Relaxed structures: Rh4PdAl5

Films of Rh4PdAl5 with (110) faces were cut to different thicknesses. Each has the bulk's composition, and bare surfaces. The in-plane lattice was held at the bulk's, and all atoms relaxed.

Rh4PdAl5 (P4/mmm), relaxed in PBEsol:
{"group": "P4/mmm", "cell": {"a": 2.945, "c": 15.384}, "sites": [["Al", "1d", 0.5, 0.5, 0.5], ["Al", "2h", 0.5, 0.5, 0.1059], ["Al", "2h", 0.5, 0.5, 0.3035], ["Pd", "1a", 0, 0, 0], ["Rh", "2g", 0, 0, 0.2057], ["Rh", "2g", 0, 0, 0.4025]]}

The (110) surface of Rh4PdAl5 (P4/mmm), 4.2 Å film, relaxed in r2SCAN:
20
Lattice="15.4157 0 0 0 4.1741 0 0 0 15.0843" pbc="T T F"
Al 1.637 0 6.517
Al 4.65 0 6.537
Al 7.708 0 6.538
Al 10.766 0 6.537
Al 13.779 0 6.517
Pd 0 2.087 6.504
Rh 3.089 2.087 6.511
Rh 6.169 2.087 6.522
Rh 9.247 2.087 6.522
Rh 12.327 2.087 6.511
Al 4.65 2.087 8.547
Al 7.708 2.087 8.547
Al 10.766 2.087 8.547
Pd 0 0 8.58
Rh 3.089 0 8.573
Rh 6.169 0 8.563
Rh 9.247 0 8.563
Rh 12.327 0 8.573
Al 1.637 2.087 8.568
Al 13.779 2.087 8.568

The (110) surface of Rh4PdAl5 (P4/mmm), 4.2 Å film, relaxed in PBEsol:
20
Lattice="15.3852 0 0 0 4.1646 0 0 0 15.0843" pbc="T T F"
Al 1.628 0 6.487
Al 4.64 0 6.507
Al 7.693 0 6.507
Al 10.745 0 6.507
Al 13.757 0 6.487
Pd 0 2.082 6.524
Rh 3.082 2.082 6.531
Rh 6.157 2.082 6.542
Rh 9.228 2.082 6.542
Rh 12.303 2.082 6.531
Rh 6.157 0 8.543
Rh 9.228 0 8.543
Pd 0 0 8.56
Rh 3.082 0 8.554
Rh 12.303 0 8.554
Al 1.628 2.082 8.598
Al 4.64 2.082 8.578
Al 7.693 2.082 8.578
Al 10.745 2.082 8.578
Al 13.757 2.082 8.598

The (110) surface of Rh4PdAl5 (P4/mmm), 6.3 Å film, relaxed in r2SCAN:
30
Lattice="15.4157 0 0 0 4.1741 0 0 0 17.1685" pbc="T T F"
Al 1.635 0 6.402
Al 13.78 0 6.402
Al 4.646 0 6.452
Al 7.708 0 6.461
Al 10.769 0 6.452
Pd 0 2.087 6.575
Rh 3.091 2.087 6.563
Rh 6.171 2.087 6.578
Rh 9.245 2.087 6.578
Rh 12.324 2.087 6.563
Pd 0 0 8.584
Rh 3.104 0 8.584
Rh 6.174 0 8.584
Rh 9.241 0 8.584
Rh 12.312 0 8.584
Al 1.637 2.087 8.584
Al 4.643 2.087 8.584
Al 7.708 2.087 8.584
Al 10.773 2.087 8.584
Al 13.778 2.087 8.584
Pd 0 2.087 10.593
Rh 3.091 2.087 10.605
Rh 6.171 2.087 10.591
Rh 9.245 2.087 10.591
Rh 12.324 2.087 10.605
Al 4.646 0 10.717
Al 7.708 0 10.707
Al 10.769 0 10.717
Al 1.635 0 10.767
Al 13.78 0 10.767

The (110) surface of Rh4PdAl5 (P4/mmm), 6.3 Å film, relaxed in PBEsol:
30
Lattice="15.3852 0 0 0 4.1646 0 0 0 17.1685" pbc="T T F"
Al 1.628 0 6.4
Al 4.639 0 6.445
Al 10.746 0 6.445
Al 13.757 0 6.4
Al 7.693 0 6.453
Pd 0 2.082 6.584
Rh 3.087 2.082 6.571
Rh 6.16 2.082 6.584
Rh 9.225 2.082 6.584
Rh 12.298 2.082 6.571
Pd 0 0 8.584
Rh 3.097 0 8.584
Rh 6.163 0 8.584
Rh 9.223 0 8.584
Rh 12.288 0 8.584
Al 1.627 2.082 8.584
Al 4.634 2.082 8.584
Al 7.693 2.082 8.584
Al 10.751 2.082 8.584
Al 13.758 2.082 8.584
Pd 0 2.082 10.585
Rh 3.087 2.082 10.597
Rh 6.16 2.082 10.584
Rh 9.225 2.082 10.584
Rh 12.298 2.082 10.597
Al 4.639 0 10.724
Al 7.693 0 10.716
Al 10.746 0 10.724
Al 1.628 0 10.769
Al 13.757 0 10.769

The (110) surface of Rh4PdAl5 (P4/mmm), 8.3 Å film, relaxed in r2SCAN:
40
Lattice="15.4157 0 0 0 4.1741 0 0 0 19.2528" pbc="T T F"
Al 1.633 0 6.39
Al 4.643 0 6.449
Al 10.773 0 6.449
Al 13.783 0 6.39
Al 7.708 0 6.464
Pd 0 2.087 6.56
Rh 3.086 2.087 6.554
Rh 6.17 2.087 6.565
Rh 9.246 2.087 6.565
Rh 12.33 2.087 6.554
Al 1.633 2.087 8.542
Al 13.783 2.087 8.542
Pd 0 0 8.632
Rh 3.111 0 8.62
Rh 6.177 0 8.618
Rh 9.239 0 8.618
Rh 12.304 0 8.62
Al 4.65 2.087 8.551
Al 7.708 2.087 8.555
Al 10.766 2.087 8.551
Pd 0 2.087 10.62
Rh 3.111 2.087 10.633
Rh 6.177 2.087 10.635
Rh 9.239 2.087 10.635
Rh 12.304 2.087 10.633
Al 1.633 0 10.711
Al 4.65 0 10.702
Al 7.708 0 10.698
Al 10.766 0 10.702
Al 13.783 0 10.711
Pd 0 0 12.693
Rh 3.086 0 12.699
Rh 6.17 0 12.688
Rh 9.246 0 12.688
Rh 12.33 0 12.699
Al 4.643 2.087 12.804
Al 7.708 2.087 12.789
Al 10.773 2.087 12.804
Al 1.633 2.087 12.863
Al 13.783 2.087 12.863

The (110) surface of Rh4PdAl5 (P4/mmm), 8.3 Å film, relaxed in PBEsol:
40
Lattice="15.3852 0 0 0 4.1646 0 0 0 19.2528" pbc="T T F"
Al 1.627 0 6.387
Al 4.636 0 6.438
Al 10.75 0 6.438
Al 13.759 0 6.387
Al 7.693 0 6.453
Pd 0 2.082 6.572
Rh 3.081 2.082 6.566
Rh 6.159 2.082 6.576
Rh 9.227 2.082 6.576
Rh 12.304 2.082 6.566
Al 1.626 2.082 8.55
Al 13.759 2.082 8.55
Pd 0 0 8.632
Rh 3.104 0 8.62
Rh 6.165 0 8.618
Rh 9.221 0 8.618
Rh 12.281 0 8.62
Al 4.641 2.082 8.559
Al 7.693 2.082 8.563
Al 10.744 2.082 8.559
Pd 0 2.082 10.621
Rh 3.104 2.082 10.632
Rh 6.165 2.082 10.635
Rh 9.221 2.082 10.635
Rh 12.281 2.082 10.632
Al 1.626 0 10.703
Al 4.641 0 10.694
Al 7.693 0 10.69
Al 10.744 0 10.694
Al 13.759 0 10.703
Pd 0 0 12.681
Rh 3.081 0 12.687
Rh 6.159 0 12.677
Rh 9.227 0 12.677
Rh 12.304 0 12.687
Al 4.636 2.082 12.814
Al 7.693 2.082 12.8
Al 10.75 2.082 12.814
Al 1.627 2.082 12.866
Al 13.759 2.082 12.866
